In5SnBi3Te (P1)

This crystal was derived from In5SnSb3Te (P1) by replacing Sb by Bi.

Method
We optimised the atoms and lattice with plane-wave r2SCAN in our DFT code. For comparison we relaxed it with PBEsol (our DFT code) and the machine-learned potential MACE-MPA-0+D3(BJ).

Computing times, on virtual CPUs of a shared AMD EPYC server
Method | k-points | One run
r2SCAN (our DFT code) | 5×4×4 | 3.8 min on 1 CPU
PBEsol (our DFT code) | 5×4×4 | 2.4 min on 1 CPU
r2SCAN+D3(BJ)-ATM (our DFT code) | 5×4×4 | 1.9 min on 1 CPU
r2SCANh (VASP) | 3×2×2 | not given
HSE06 (our DFT code) | 3×2×2 | 2.4 min on 1 CPU
MACE-MPA-0+D3(BJ) | n/a | under 1 s on 1 CPU
One run is the wall time to compute the 10-atom cell from scratch, at fixed geometry with those k-points, plus any analysis of its bands, orbitals and charges, which differs between methods. Semilocal runs correct the energies, forces and stresses of HSE06 (our DFT code) for a coarse k-mesh, and a single run's time leaves them out.

Structure
{"space_group": "P1 (No. 1)", "abc_angstrom": [6.708, 8.214, 8.221], "angles": [80.3, 65.95, 65.92], "sites": [["In", "1a", 0.9947, 0.0062, 0.0085], ["In", "1a", 0.2162, 0.2009, 0.4011], ["In", "1a", 0.419, 0.3852, 0.8143], ["In", "1a", 0.6131, 0.5808, 0.1965], ["In", "1a", 0.8087, 0.787, 0.6135], ["Sn", "1a", 0.5559, 0.2914, 0.1081], ["Bi", "1a", 0.7546, 0.493, 0.5036], ["Bi", "1a", 0.9692, 0.6919, 0.9093], ["Bi", "1a", 0.3614, 0.091, 0.7059], ["Te", "1a", 0.1611, 0.8924, 0.308]]}

Properties
Property | r2SCAN | PBEsol | MACE-MPA-0+D3(BJ)
Formation energy (eV/atom) | −0.141 | −0.003 | 0.029
Volume per atom (Å³) | 37.77 | 37.10 | 36.89
Bulk modulus (GPa) | n/a | 35 | 37
Shear modulus (GPa) | n/a | 15 | 10
Debye temperature from elasticity (K) | n/a | 150 | 127

It has no band gap in r2SCAN.

Stability
At 0 K, r2SCAN finds no imaginary vibration at the zone centre.